Relaxed structures from a DFT study of As on N's site in Si3N4 (P31c)

They can include metastable forms and reference structures, such as a clean host or a free molecule. Learned potentials proposed many of the starting structures, and made any amorphous part.

A periodic cell (AsN47Si36), relaxed in r2SCAN:
84
Lattice="3.8763 -6.7139 5.6197 -7.7525 0 5.6197 -3.8763 -6.7139 -5.6197" pbc="T T T"
N -3.827 -6.804 -3.997
Si -3.267 -5.2 -3.995
N -2.672 -8.878 -2.598
N -6.314 -6.657 -2.599
N -2.393 -4.749 -2.596
N -1.708 -11.116 -1.337
N -5.054 -9.317 -1.297
N -8.785 -6.473 -1.302
N -1.155 -2.621 -1.279
Si -3.604 -8.373 -1.215
N -3.887 -6.665 -1.198
N -0.984 -6.42 -1.247
Si -5.524 -6.109 -1.146
Si -2.503 -5.619 -1.133
N -5.752 -4.395 -1.095
Si -1.364 -9.86 -0.213
Si -6.176 -9.598 0.001
Si -7.968 -7.284 -0.004
Si -0.182 -7.276 -0.005
Si -2.311 -2.887 -0.008
N -2.652 -8.744 0.14
Si -5.257 -3.236 0.062
N -6.329 -6.768 0.218
N -2.663 -4.574 0.215
N -5.583 -9.02 1.537
N -8.769 -7.037 1.534
N -1.027 -7.049 1.525
N -1.705 -2.306 1.529
Si -10.272 -7.906 1.631
Si -2.584 -7.839 1.631
N -3.886 -6.693 1.631
Si -3.557 -5.003 1.644
N -4.99 -4.039 1.574
Si -1.615 -0.569 1.641
Si -5.511 -7.286 1.653
As -0.79 -10.289 1.844
N -3.989 -11.209 2.542
N -7.68 -4.469 2.474
N -0.028 -4.492 2.468
Si -4.1 -12.907 2.81
Si -5.299 -10.124 2.832
Si -0.231 -6.183 2.802
Si -7.975 -6.146 2.82
Si 1.54 -3.851 2.762
Si -6.143 -3.801 2.824
Si -9.026 -3.448 2.804
Si -1.365 -3.441 2.799
N -6.562 -11.296 3.043
Si -2.544 -10.499 3.047
N -6.327 -6.688 3.036
N 1.417 -6.703 3.034
N -2.631 -4.602 3.032
N -6.543 -2.121 3.036
N -2.841 -8.788 3.054
N -1.03 -6.404 4.343
N -5.563 -4.395 4.345
Si -6.415 -12.329 4.419
N -5.052 -9.314 4.357
Si 2.248 -6.127 4.449
Si -3.626 -8.354 4.498
N -3.895 -6.664 4.49
Si -5.521 -6.118 4.461
Si -2.558 -5.579 4.46
Si -7.439 -1.698 4.457
N -7.691 -8.912 5.11
N -0.011 -8.951 5.302
N -3.873 -2.251 5.301
Si -6.175 -9.621 5.613
Si -0.217 -7.259 5.614
Si -5.216 -3.284 5.605
N -6.38 -11.341 5.807
N 1.43 -6.72 5.841
N -2.653 -4.572 5.849
N -6.497 -2.143 5.822
N -2.649 -8.781 5.854
N -6.316 -6.718 5.862
N -5.546 -9.037 7.147
N -1.02 -7.025 7.148
N -5.045 -4.098 7.131
Si -2.562 -7.814 7.278
Si -5.503 -7.3 7.274
N -3.879 -6.703 7.288
Si -3.574 -5.006 7.26
N -3.876 -6.712 10.082

A periodic cell (AsN47Si36, charge +2), relaxed in r2SCAN:
84
Lattice="3.8763 -6.7139 5.6197 -7.7525 0 5.6197 -3.8763 -6.7139 -5.6197" pbc="T T T"
Si -3.285 -5.252 -4.003
N -3.769 -6.878 -3.94
N -2.604 -8.912 -2.568
N -6.311 -6.65 -2.565
N -2.605 -4.602 -2.593
N -1.671 -11.131 -1.505
N -5.037 -9.331 -1.307
N -8.805 -6.475 -1.259
N -1.021 -6.404 -1.266
N -1.149 -2.613 -1.268
Si -3.604 -8.379 -1.222
N -3.884 -6.677 -1.192
N -5.587 -4.348 -1.171
Si -5.498 -6.093 -1.115
Si -2.547 -5.586 -1.149
Si -1.417 -9.831 -0.427
Si -6.161 -9.604 0
Si -7.955 -7.283 0.009
Si -0.213 -7.241 0.02
Si -2.286 -2.885 0
N -2.64 -8.748 0.132
Si -5.181 -3.181 0.05
N -6.327 -6.727 0.233
N -2.688 -4.552 0.212
As -1.537 -11.282 1.269
N -5.568 -9.022 1.538
N -1.032 -7.059 1.548
N -8.75 -7.042 1.548
N -5.007 -4.04 1.544
N -1.692 -2.309 1.534
Si -10.209 -7.952 1.642
Si -2.575 -7.841 1.619
N -3.879 -6.706 1.638
Si -3.572 -5.003 1.648
Si -5.505 -7.289 1.655
Si -1.553 -0.622 1.737
N -0.045 -4.507 2.412
N -7.742 -4.482 2.491
Si 1.522 -3.875 2.642
N -4.029 -11.205 2.661
Si -7.949 -6.167 2.825
Si -0.238 -6.185 2.811
Si -6.176 -3.813 2.793
Si -1.37 -3.463 2.799
Si -9.072 -3.431 2.815
Si -4.122 -12.908 2.874
Si -5.343 -10.115 2.857
N -2.714 -8.817 3.044
N -6.323 -6.709 3.045
N -2.643 -4.599 3.032
N -6.55 -2.13 3.026
N -6.605 -11.28 3.064
Si -2.55 -10.508 3.075
N 1.397 -6.75 3.053
N -5.551 -4.404 4.298
Si -6.422 -12.319 4.436
N -5.059 -9.28 4.364
N -1.01 -6.356 4.366
Si 2.297 -6.115 4.364
Si -3.589 -8.357 4.487
N -3.88 -6.676 4.479
Si -5.512 -6.121 4.459
Si -2.563 -5.565 4.463
Si -7.418 -1.714 4.464
N -7.732 -8.95 5.297
N 0.063 -8.835 5.347
N -3.846 -2.241 5.284
Si -5.187 -3.288 5.543
Si -6.159 -9.621 5.649
Si -0.225 -7.155 5.668
N -6.406 -11.33 5.841
N -2.61 -8.768 5.841
N -6.472 -2.163 5.821
N -6.332 -6.716 5.857
N -2.636 -4.573 5.857
N 1.513 -6.436 5.975
N -5.046 -4.118 7.053
N -5.566 -9.03 7.164
N -1.028 -6.983 7.186
Si -2.567 -7.811 7.282
Si -5.511 -7.301 7.265
N -3.888 -6.703 7.29
Si -3.577 -5.005 7.251
N -3.865 -6.723 10.102

A periodic cell (AsN47Si36, charge -2), relaxed in r2SCAN:
84
Lattice="3.8763 -6.7139 5.6197 -7.7525 0 5.6197 -3.8763 -6.7139 -5.6197" pbc="T T T"
N -3.888 -6.718 -4.011
N -2.353 -4.876 -2.708
N -2.703 -8.847 -2.636
N -6.311 -6.674 -2.605
N -1.747 -11.108 -1.39
N -5.037 -9.349 -1.297
N -8.764 -6.446 -1.312
N -1.172 -2.636 -1.296
Si -3.547 -8.436 -1.175
N -3.881 -6.721 -1.172
N -0.996 -6.47 -1.249
Si -2.515 -5.645 -1.2
Si -5.516 -6.136 -1.146
N -5.797 -4.43 -1.052
Si -6.176 -9.6 -0.014
Si -0.217 -7.363 -0.018
Si -7.971 -7.282 -0.012
Si -2.323 -2.898 -0.012
Si -1.282 -10.178 0.082
Si -5.28 -3.266 0.087
N -2.621 -8.885 0.19
N -6.326 -6.798 0.212
N -2.686 -4.59 0.172
Si 0.216 -11.666 1.464
N -5.585 -9.031 1.528
N -8.765 -7.054 1.511
N -1.063 -7.008 1.496
N -1.694 -2.314 1.517
Si -2.575 -7.895 1.613
Si -10.325 -7.811 1.622
N -3.887 -6.722 1.624
Si -3.553 -5.035 1.617
N -4.995 -4.072 1.594
Si -1.622 -0.568 1.618
Si -5.521 -7.293 1.659
As -0.382 -9.71 2.414
N -0.026 -4.489 2.43
N -3.861 -11.177 2.502
N -7.67 -4.455 2.474
Si -4.077 -12.865 2.799
Si -5.214 -10.13 2.813
Si -0.228 -6.183 2.775
Si -8.056 -6.115 2.803
Si -6.145 -3.802 2.835
Si 1.54 -3.814 2.75
Si -9.067 -3.497 2.781
Si -1.352 -3.445 2.785
N -6.479 -11.322 2.997
Si -2.365 -10.447 3.001
N -6.36 -6.674 3.02
N 1.414 -6.711 3.019
N -2.629 -4.61 3.007
N -6.525 -2.112 3.039
N -2.883 -8.769 3.066
N -5.058 -9.318 4.347
N -1.039 -6.416 4.323
Si -6.406 -12.315 4.425
Si 2.244 -6.085 4.449
Si -2.569 -5.586 4.438
N -5.588 -4.392 4.366
Si -7.459 -1.691 4.443
Si -3.643 -8.357 4.507
N -3.918 -6.659 4.49
Si -5.558 -6.127 4.454
N -7.727 -9.014 5.194
N -3.876 -2.251 5.269
N -0.035 -8.959 5.42
Si -6.174 -9.643 5.613
Si -0.234 -7.264 5.616
Si -5.233 -3.256 5.608
N -6.357 -11.334 5.8
N -6.34 -6.762 5.845
N 1.409 -6.752 5.811
N -2.659 -4.573 5.823
N -6.514 -2.105 5.819
N -2.654 -8.777 5.864
N -5.485 -9.042 7.126
N -1.036 -6.977 7.145
N -5.03 -4.072 7.122
Si -3.562 -4.993 7.25
Si -2.563 -7.798 7.283
Si -5.506 -7.309 7.264
N -3.885 -6.69 7.275
N -3.877 -6.703 10.051

A periodic cell (AsN47Si36, charge -4), relaxed in r2SCAN:
84
Lattice="3.8763 -6.7139 5.6197 -7.7525 0 5.6197 -3.8763 -6.7139 -5.6197" pbc="T T T"
N -3.935 -6.59 -3.983
N -2.697 -8.784 -2.658
N -2.686 -4.546 -2.627
N -6.361 -6.84 -2.477
N -1.322 -10.96 -1.578
N -8.812 -6.51 -1.265
N -1.026 -6.337 -1.279
N -1.104 -2.695 -1.294
N -4.965 -9.338 -1.214
Si -3.49 -8.377 -1.17
N -3.864 -6.688 -1.153
Si -2.586 -5.492 -1.184
Si -5.514 -6.182 -1.123
N -5.66 -4.481 -1.096
Si -1.204 -10.065 -0.068
Si -6.128 -9.616 0.031
Si -7.968 -7.281 0.012
Si -0.221 -7.236 -0.007
Si -2.32 -2.657 0.008
N -2.456 -8.7 0.144
Si -5.292 -3.327 0.067
N -2.659 -4.506 0.225
N -6.314 -6.791 0.278
As -2.842 -11.753 0.579
N -8.772 -7.019 1.539
Si -0.047 -11.451 1.599
N -5.517 -9.054 1.573
Si -2.489 -7.853 1.639
Si -10.377 -7.716 1.613
N -0.98 -6.982 1.553
Si -3.512 -4.988 1.635
N -5.022 -4.105 1.607
N -1.653 -2.341 1.639
Si -1.666 -0.546 1.635
Si -5.465 -7.309 1.682
N -3.833 -6.717 1.668
N -7.753 -4.477 2.452
N 0.057 -4.461 2.569
Si 1.646 -3.749 2.746
Si -4.081 -12.926 2.836
Si -0.171 -6.153 2.848
Si -7.978 -6.148 2.806
Si -6.202 -3.823 2.82
Si -9.132 -3.456 2.797
N -3.907 -11.215 2.884
Si -2.198 -10.681 2.853
Si -5.211 -10.165 2.893
Si -1.302 -3.44 2.863
N -6.483 -11.325 3.012
N -2.622 -8.892 3.013
N -6.321 -6.682 3.042
N 1.455 -6.662 3.04
N -6.556 -2.141 3.033
N -2.593 -4.604 3.053
N -5.044 -9.22 4.337
N -1.058 -6.496 4.315
N -5.582 -4.385 4.34
Si -3.526 -8.416 4.428
Si -7.468 -1.672 4.44
Si -6.417 -12.291 4.48
N -3.863 -6.702 4.462
Si -5.498 -6.125 4.471
Si 2.238 -6.033 4.536
Si -2.527 -5.611 4.457
N -0.136 -9.02 5.307
N -7.662 -8.874 5.263
N -3.834 -2.252 5.316
Si -6.139 -9.587 5.623
N 1.594 -7.494 5.611
Si -0.178 -7.283 5.637
Si -5.23 -3.23 5.581
N -6.406 -11.264 5.832
N -2.626 -4.592 5.842
N -6.498 -2.059 5.82
N -2.699 -8.859 5.869
N -6.323 -6.673 5.86
N -5.026 -4.081 7.049
N -5.543 -8.995 7.161
N -1.039 -7.092 7.185
Si -2.579 -7.849 7.268
Si -5.507 -7.262 7.284
N -3.871 -6.696 7.26
Si -3.556 -4.994 7.267
N -3.863 -6.686 10.067

A periodic cell (AsN47Si36, charge -3, atomic moments summing to 0.5 μB), relaxed in r2SCAN:
84
Lattice="3.8763 -6.7139 5.6197 -7.7525 0 5.6197 -3.8763 -6.7139 -5.6197" pbc="T T T"
N -3.883 -6.743 -4.025
N -2.188 -5.106 -2.75
N -2.694 -8.849 -2.612
N -6.327 -6.686 -2.622
N -1.744 -11.121 -1.276
N -5.034 -9.351 -1.289
N -8.777 -6.472 -1.33
N -1.151 -2.625 -1.264
Si -3.553 -8.42 -1.163
N -3.911 -6.718 -1.174
N -0.996 -6.509 -1.205
Si -5.541 -6.104 -1.174
Si -2.511 -5.698 -1.166
N -5.81 -4.409 -1.147
Si -6.183 -9.595 -0.014
Si -0.222 -7.384 0.02
Si -7.981 -7.293 -0.026
Si -5.308 -3.275 0.028
Si -2.33 -2.892 -0.023
N -2.623 -8.799 0.204
N -6.344 -6.787 0.185
N -2.704 -4.586 0.156
Si -1.358 -10.182 0.276
N -5.606 -9.018 1.526
N -8.764 -7.089 1.493
N -1.069 -6.989 1.523
N -1.7 -2.326 1.521
Si 0.356 -11.7 1.557
Si -10.318 -7.84 1.619
Si -2.604 -7.831 1.625
N -3.925 -6.689 1.627
Si -3.585 -5.006 1.609
N -5.031 -4.061 1.563
Si -1.622 -0.577 1.618
Si -5.569 -7.269 1.654
N -3.898 -11.177 2.513
N -0.001 -4.482 2.477
N -7.725 -4.387 2.491
As -0.038 -9.744 2.648
Si -2.25 -10.466 2.737
Si -4.088 -12.85 2.791
Si -5.218 -10.132 2.806
Si -0.22 -6.176 2.786
Si -8.187 -6.036 2.797
Si -6.183 -3.795 2.821
Si 1.572 -3.816 2.831
Si -9.218 -3.439 2.795
Si -1.347 -3.446 2.792
N -6.504 -11.306 3.007
N -2.838 -8.795 3.011
N 1.429 -6.709 3.002
N -6.415 -6.632 2.994
N -2.632 -4.607 2.996
N -6.509 -2.093 3.034
N -5.086 -9.295 4.319
N -1.039 -6.407 4.328
Si -6.402 -12.318 4.416
Si -5.583 -6.133 4.419
Si 2.245 -6.114 4.443
Si -2.586 -5.592 4.429
N -5.587 -4.392 4.352
Si -7.444 -1.698 4.44
Si -3.631 -8.386 4.452
N -3.929 -6.678 4.456
N -7.764 -9.049 5.305
N -3.882 -2.265 5.258
N -0.046 -8.951 5.427
Si -6.172 -9.641 5.62
Si -0.243 -7.259 5.624
Si -5.236 -3.275 5.613
N -6.334 -11.349 5.793
N -2.65 -8.765 5.826
N 1.412 -6.763 5.81
N -6.35 -6.748 5.831
N -2.672 -4.572 5.814
N -6.513 -2.128 5.821
N -5.368 -8.997 7.047
N -1.047 -6.971 7.138
Si -5.483 -7.296 7.224
N -5.033 -4.069 7.153
Si -2.57 -7.803 7.261
N -3.872 -6.671 7.261
Si -3.56 -4.985 7.253
N -3.873 -6.707 10.052

A periodic cell (AsN47Si36, charge -1, atomic moments summing to 0.4 μB), relaxed in r2SCAN:
84
Lattice="3.8763 -6.7139 5.6197 -7.7525 0 5.6197 -3.8763 -6.7139 -5.6197" pbc="T T T"
N -3.864 -6.741 -4.003
N -2.343 -4.827 -2.656
N -2.696 -8.853 -2.624
N -6.31 -6.659 -2.602
N -1.735 -11.106 -1.364
N -5.045 -9.33 -1.298
N -8.773 -6.452 -1.305
N -1.16 -2.63 -1.29
Si -3.57 -8.407 -1.192
N -3.881 -6.692 -1.182
N -0.983 -6.448 -1.247
Si -2.501 -5.637 -1.163
Si -5.52 -6.123 -1.141
N -5.797 -4.417 -1.054
Si -1.318 -10.038 -0.007
Si -6.177 -9.596 -0.008
Si -7.969 -7.281 -0.007
Si -0.198 -7.326 -0.01
Si -2.316 -2.89 -0.012
Si -5.271 -3.248 0.076
N -2.636 -8.823 0.169
N -6.326 -6.788 0.217
N -2.673 -4.58 0.19
N -5.585 -9.025 1.532
N -8.763 -7.044 1.523
N -1.049 -7.026 1.509
N -1.699 -2.305 1.521
Si 0.439 -11.777 1.58
Si -2.588 -7.865 1.617
Si -10.301 -7.845 1.626
N -3.889 -6.703 1.626
Si -3.552 -5.015 1.63
N -4.985 -4.046 1.587
Si -1.622 -0.563 1.629
Si -5.516 -7.29 1.658
As -0.527 -9.89 2.218
N -0.026 -4.486 2.444
N -3.918 -11.192 2.511
N -7.661 -4.464 2.471
Si -4.088 -12.883 2.805
Si -5.251 -10.127 2.819
Si -0.229 -6.178 2.786
Si -8.009 -6.132 2.811
Si -6.135 -3.797 2.832
Si 1.54 -3.822 2.758
Si -9.027 -3.472 2.79
Si -1.356 -3.439 2.791
N -6.515 -11.309 3.018
Si -2.455 -10.476 3.033
N -6.34 -6.682 3.031
N 1.412 -6.71 3.028
N -2.628 -4.603 3.018
N -6.533 -2.113 3.038
N -2.874 -8.775 3.057
N -1.035 -6.407 4.331
Si -6.414 -12.321 4.422
N -5.052 -9.319 4.352
Si 2.244 -6.097 4.447
Si -2.563 -5.579 4.448
N -5.578 -4.39 4.36
Si -7.449 -1.691 4.449
Si -3.635 -8.352 4.503
N -3.907 -6.657 4.492
Si -5.539 -6.12 4.461
N -7.71 -8.971 5.163
N -3.875 -2.248 5.281
N -0.023 -8.953 5.353
Si -6.173 -9.631 5.61
Si -0.226 -7.258 5.612
Si -5.226 -3.264 5.609
N -6.379 -11.335 5.804
N 1.418 -6.73 5.826
N -2.656 -4.57 5.836
N -6.506 -2.113 5.821
N -2.65 -8.773 5.859
N -6.327 -6.743 5.854
N -5.504 -9.042 7.134
N -1.026 -7 7.147
N -5.036 -4.077 7.128
Si -2.562 -7.802 7.281
Si -5.504 -7.304 7.271
N -3.882 -6.693 7.282
Si -3.569 -4.995 7.255
N -3.879 -6.705 10.066

A periodic cell (AsN47Si36, charge +1, atomic moments summing to 0.6 μB), relaxed in r2SCAN:
84
Lattice="3.8763 -6.7139 5.6197 -7.7525 0 5.6197 -3.8763 -6.7139 -5.6197" pbc="T T T"
N -3.789 -6.851 -3.974
Si -3.208 -5.253 -3.994
N -2.632 -8.901 -2.584
N -6.31 -6.651 -2.601
N -2.529 -4.636 -2.574
N -1.693 -11.128 -1.431
N -5.045 -9.326 -1.3
N -8.793 -6.475 -1.294
N -1.007 -6.407 -1.265
N -1.156 -2.611 -1.264
Si -3.608 -8.374 -1.225
N -3.887 -6.67 -1.201
Si -5.515 -6.111 -1.145
Si -2.532 -5.595 -1.134
N -5.665 -4.379 -1.128
Si -1.391 -9.817 -0.378
Si -6.168 -9.602 0.001
Si -7.964 -7.281 -0.007
Si -0.198 -7.246 0.006
Si -2.308 -2.885 0.003
N -2.643 -8.735 0.128
Si -5.233 -3.225 0.07
N -6.329 -6.747 0.219
N -2.671 -4.571 0.228
As -1.246 -10.962 1.468
N -5.574 -9.018 1.537
N -1.021 -7.072 1.539
N -8.768 -7.027 1.537
N -1.704 -2.312 1.537
Si -10.242 -7.94 1.635
Si -2.575 -7.84 1.625
Si -5.507 -7.286 1.647
N -3.881 -6.704 1.636
N -5.011 -4.055 1.569
Si -1.597 -0.589 1.647
Si -3.567 -5.005 1.655
N -0.046 -4.503 2.437
N -7.725 -4.473 2.49
N -4.011 -11.193 2.624
Si 1.524 -3.878 2.697
Si -4.106 -12.904 2.825
Si -5.329 -10.114 2.847
Si -7.954 -6.159 2.819
Si -0.235 -6.187 2.808
Si -6.17 -3.807 2.814
Si -1.374 -3.451 2.798
Si -9.055 -3.425 2.822
N -6.322 -6.696 3.036
N 1.407 -6.714 3.028
N -2.642 -4.599 3.04
N -6.553 -2.124 3.034
N -6.591 -11.279 3.056
Si -2.567 -10.471 3.113
N -2.749 -8.783 3.071
N -5.559 -4.398 4.322
Si -6.417 -12.325 4.422
N -5.058 -9.279 4.357
N -1.023 -6.392 4.35
Si 2.254 -6.136 4.42
Si -3.606 -8.342 4.504
N -3.887 -6.662 4.488
Si -5.514 -6.115 4.458
Si -2.553 -5.573 4.466
Si -7.433 -1.699 4.465
N -7.703 -8.92 5.211
N 0 -8.934 5.315
N -3.86 -2.246 5.298
Si -6.158 -9.615 5.636
Si -0.213 -7.244 5.624
Si -5.203 -3.287 5.574
N -6.367 -11.332 5.824
N 1.448 -6.708 5.841
N -6.484 -2.155 5.82
N -2.644 -8.787 5.86
N -6.324 -6.713 5.853
N -2.641 -4.572 5.857
N -5.051 -4.115 7.087
N -5.578 -9.028 7.165
N -1.022 -7.008 7.154
Si -2.561 -7.812 7.283
Si -5.509 -7.291 7.268
N -3.882 -6.704 7.288
Si -3.578 -5.006 7.255
N -3.871 -6.709 10.091

A periodic cell (AsN47Si36), relaxed in r2SCAN:
84
Lattice="3.8763 -6.7139 5.6197 -7.7525 0 5.6197 -3.8763 -6.7139 -5.6197" pbc="T T T"
N -3.862 -6.743 -3.991
N -2.663 -8.848 -2.654
N -6.323 -6.657 -2.613
N -2.569 -4.622 -2.591
N -1.499 -11.191 -1.386
N -5.246 -9.195 -1.443
Si -3.713 -8.346 -1.389
N -8.776 -6.396 -1.276
N -1.03 -6.429 -1.264
N -1.161 -2.621 -1.295
N -3.894 -6.654 -1.218
Si -5.524 -6.099 -1.173
Si -2.544 -5.588 -1.16
N -5.561 -4.379 -1.237
Si -1.14 -10.165 -0.023
Si -6.23 -9.564 -0.044
Si -0.217 -7.27 0.015
Si -7.976 -7.249 -0.006
Si -5.232 -3.247 0.02
Si -2.318 -2.884 -0.032
N -6.331 -6.727 0.21
N -2.672 -4.572 0.212
As -3.103 -9.375 0.381
N -5.669 -9.015 1.548
N -8.785 -7.005 1.522
N -1.028 -6.995 1.538
N -5.027 -4.075 1.539
N -1.69 -2.306 1.477
N -1.069 -10.862 1.605
Si -10.3 -7.849 1.592
Si -5.529 -7.284 1.648
Si -3.577 -5.007 1.635
Si -1.634 -0.568 1.62
Si 0.37 -11.774 1.675
N -3.9 -6.693 1.689
Si -2.55 -7.786 1.798
N -7.733 -4.483 2.498
N -3.86 -11.149 2.585
N 0.005 -4.457 2.551
Si -4.088 -12.84 2.818
Si -2.258 -10.507 2.849
Si -5.242 -10.136 2.822
Si -7.98 -6.168 2.818
Si -0.213 -6.151 2.827
Si -6.168 -3.822 2.809
Si 1.603 -3.827 2.807
Si -9.074 -3.444 2.803
Si -1.397 -3.438 2.753
N -6.492 -11.317 3.017
N -6.341 -6.696 3.04
N 1.413 -6.726 3.018
N -2.631 -4.624 3.004
N -6.529 -2.138 3.037
N -2.56 -8.81 3.182
N -5.559 -4.407 4.335
Si -6.436 -12.314 4.436
N -5.027 -9.313 4.351
N -1.028 -6.391 4.351
Si 2.28 -6.181 4.413
Si -2.562 -5.581 4.449
Si -7.433 -1.724 4.447
Si -3.552 -8.406 4.519
N -3.875 -6.707 4.483
Si -5.507 -6.137 4.454
N -7.714 -8.948 5.317
N -0.009 -8.93 5.306
N -3.922 -2.216 5.295
Si -6.146 -9.601 5.629
Si -0.217 -7.241 5.623
Si -5.237 -3.279 5.604
N -6.566 -11.291 5.824
N -6.329 -6.731 5.844
N 1.43 -6.711 5.814
N -2.666 -4.549 5.816
N -6.52 -2.143 5.822
N -2.64 -8.824 5.902
N -5.034 -4.094 7.127
N -5.532 -9.032 7.15
N -1.018 -6.986 7.159
Si -2.545 -7.815 7.293
Si -5.495 -7.293 7.257
N -3.869 -6.699 7.277
Si -3.556 -4.994 7.251
N -3.85 -6.75 10.073

A periodic cell (AsN47Si36, charge +2), relaxed in r2SCAN:
84
Lattice="3.8763 -6.7139 5.6197 -7.7525 0 5.6197 -3.8763 -6.7139 -5.6197" pbc="T T T"
N -3.883 -6.752 -3.973
N -2.651 -8.845 -2.601
N -6.329 -6.681 -2.597
N -2.568 -4.619 -2.589
N -5.267 -9.195 -1.48
Si -3.746 -8.351 -1.377
N -1.594 -11.173 -1.314
N -8.795 -6.363 -1.253
N -1.023 -6.411 -1.268
N -1.171 -2.609 -1.306
N -3.893 -6.66 -1.202
Si -5.526 -6.107 -1.168
N -5.558 -4.391 -1.227
Si -2.541 -5.588 -1.149
Si -6.25 -9.591 -0.127
Si -0.769 -10.418 -0.038
Si -7.996 -7.233 0.02
Si -0.237 -7.238 0.012
Si -5.234 -3.255 0.033
Si -2.328 -2.879 -0.046
N -6.335 -6.74 0.214
N -2.667 -4.566 0.209
As -3.358 -9.485 0.477
N -5.275 -9.061 1.368
N -8.818 -6.972 1.527
N -1.033 -7.015 1.537
N -5.028 -4.085 1.548
N -1.694 -2.313 1.462
N -1.1 -10.85 1.613
Si -10.31 -7.852 1.62
Si -5.467 -7.238 1.612
Si -3.564 -4.988 1.631
Si -1.656 -0.589 1.627
N -3.858 -6.682 1.678
Si 0.332 -11.8 1.751
Si -2.54 -7.795 1.819
N -7.726 -4.486 2.493
N -0.001 -4.463 2.545
N -3.839 -11.177 2.599
Si -1.402 -3.451 2.72
Si -4.086 -12.872 2.827
Si -5.193 -10.175 2.841
Si -7.975 -6.168 2.812
Si -0.227 -6.156 2.831
Si -6.166 -3.816 2.817
Si 1.58 -3.824 2.824
Si -9.065 -3.444 2.802
Si -2.255 -10.511 2.881
N -6.514 -11.272 3.001
N -6.337 -6.762 3.013
N 1.401 -6.722 3.015
N -2.635 -4.621 3.008
N -6.527 -2.134 3.054
N -2.582 -8.825 3.186
N -5.046 -9.301 4.335
N -5.573 -4.422 4.345
Si -6.468 -12.316 4.399
N -1.039 -6.4 4.352
Si -5.509 -6.155 4.442
Si 2.234 -6.207 4.426
Si -2.567 -5.589 4.441
Si -3.549 -8.4 4.535
N -3.88 -6.712 4.478
Si -7.443 -1.724 4.459
N -7.79 -8.92 5.307
N -0.023 -8.935 5.304
N -3.931 -2.215 5.385
Si -6.164 -9.499 5.618
Si -0.236 -7.252 5.629
Si -5.268 -3.296 5.631
N -6.798 -11.213 5.763
N -6.329 -6.777 5.827
N 1.408 -6.719 5.831
N -2.678 -4.55 5.808
N -6.537 -2.142 5.846
N -2.652 -8.837 5.912
N -5.541 -9.032 7.146
N -1.031 -6.989 7.17
Si -3.572 -5.001 7.234
N -5.053 -4.108 7.155
Si -2.552 -7.823 7.303
Si -5.497 -7.288 7.264
N -3.871 -6.7 7.281
N -3.877 -6.737 10.07

A periodic cell (AsN47Si36, charge +4), relaxed in r2SCAN:
84
Lattice="3.8763 -6.7139 5.6197 -7.7525 0 5.6197 -3.8763 -6.7139 -5.6197" pbc="T T T"
N -3.881 -6.726 -3.946
N -2.622 -8.84 -2.568
N -6.325 -6.661 -2.587
N -2.606 -4.585 -2.583
N -1.664 -11.151 -1.279
N -5.066 -9.306 -1.297
Si -3.614 -8.333 -1.29
N -1.023 -6.398 -1.285
N -8.76 -6.287 -1.267
N -1.165 -2.6 -1.279
Si -5.52 -6.112 -1.152
N -5.573 -4.384 -1.242
N -3.866 -6.673 -1.145
Si -2.522 -5.557 -1.147
Si -0.749 -10.366 -0.078
Si -6.306 -9.563 -0.061
Si -7.995 -7.212 0.003
Si -0.21 -7.218 -0.022
Si -5.221 -3.252 0.038
Si -2.303 -2.875 -0.007
N -6.323 -6.763 0.212
N -2.651 -4.562 0.229
As -3.765 -10.396 0.412
N -5.416 -9.086 1.435
N -8.807 -6.965 1.515
N -1.02 -7.019 1.509
N -5.037 -4.09 1.544
N -1.69 -2.301 1.532
N -1.145 -10.808 1.558
Si -10.302 -7.827 1.633
Si -5.485 -7.266 1.625
N -3.86 -6.696 1.644
Si -3.562 -4.965 1.637
Si -1.642 -0.576 1.642
Si 0.319 -11.771 1.736
Si -2.529 -7.711 1.824
N -3.837 -11.108 2.424
N -7.739 -4.47 2.494
N 0.018 -4.472 2.525
Si -4.085 -12.882 2.801
Si -7.967 -6.151 2.797
Si -0.205 -6.164 2.826
Si -6.176 -3.807 2.816
Si 1.593 -3.822 2.803
Si -1.355 -3.464 2.75
Si -9.075 -3.425 2.82
Si -2.211 -10.485 2.873
Si -5.267 -10.133 2.864
N -6.525 -11.275 3.014
N -6.33 -6.744 3.014
N 1.415 -6.721 3.022
N -2.631 -4.592 3.027
N -6.527 -2.12 3.046
N -2.629 -8.824 3.074
N -1.037 -6.404 4.34
N -5.575 -4.407 4.341
Si -6.465 -12.304 4.41
N -5.012 -9.329 4.351
N -3.877 -6.703 4.449
Si 2.239 -6.211 4.436
Si -5.508 -6.133 4.441
Si -2.566 -5.586 4.442
Si -3.548 -8.386 4.507
Si -7.44 -1.713 4.461
N -7.75 -8.893 5.268
N -0.001 -8.944 5.315
N -3.952 -2.192 5.295
Si -6.143 -9.491 5.635
Si -0.235 -7.27 5.621
Si -5.282 -3.279 5.617
N -6.804 -11.192 5.762
N -6.316 -6.753 5.829
N 1.404 -6.707 5.849
N -2.667 -4.545 5.82
N -2.623 -8.811 5.866
N -6.543 -2.124 5.864
N -5.032 -4.079 7.149
N -5.538 -9.02 7.157
N -1.035 -6.972 7.153
Si -3.575 -5.003 7.241
Si -2.557 -7.817 7.288
Si -5.49 -7.282 7.263
N -3.87 -6.694 7.27
N -3.87 -6.721 10.079
